Computed properties of Co3NiB2 (Fmm2)

This crystal was built from Fe3NiB2 (Fmm2; itself made from Fe2B by substitution) by replacing Fe by Co.

Structure relaxed by PBEsol in the program VASP. Also run on that structure: revPBE (GPAW). Relaxed separately: the machine-learned potential PET-OMat-S.

Computing times, on virtual CPUs of a shared server
Method | k-points | One run
PBEsol (VASP) | 11×11×11 | not given
revPBE (GPAW) | 11×11×11 | 5.3 min on 6 CPUs
PET-OMat-S | n/a | under 1 s on 1 CPU
One run is the wall time to compute the 6-atom cell from scratch, at fixed geometry with those k-points, plus any analysis of its bands, orbitals and charges, which differs between methods.

The density of states is a broadened average over interpolated bands, and can be 20% or more from the value at the Fermi level itself. Bulk Co3NiB2 was computed with parallel spins. At its relaxed geometry under PBEsol, the lower of two antiparallel starts ends within 15 meV per magnetic atom, so the true order is left open.

data_Co3NiB2
_symmetry_space_group_name_H-M 'Fmm2'
_symmetry_Int_Tables_number 42
_cell_length_a 4.135
_cell_length_b 6.979
_cell_length_c 6.953
_cell_angle_alpha 90
_cell_angle_beta 90
_cell_angle_gamma 90
loop_
_atom_site_label
_atom_site_fract_x
_atom_site_fract_y
_atom_site_fract_z
B1 0.25 0.25 0.2489
Co1 0 0.3352 0.4991
Co2 0 0 0.6686
Ni1 0 0 0.3353

Property | PBEsol | PET-OMat-S | revPBE
Formation energy (eV/atom) | −0.297 | −0.246 | n/a
Spin moment per atom (μB) | 0.36 | n/a | 0.42
Volume per atom (Å³) | 8.36 | 8.66 | n/a
Bulk modulus (GPa) | n/a | 260 | n/a
Density of states within 0.4 eV of E_F (states/eV per atom) | 1.08 | n/a | 1.05

It has no band gap in PBEsol, and the states at the Fermi level are mainly Co d.

At 0 K, PET-OMat-S finds no imaginary vibration in a supercell of 48 atoms.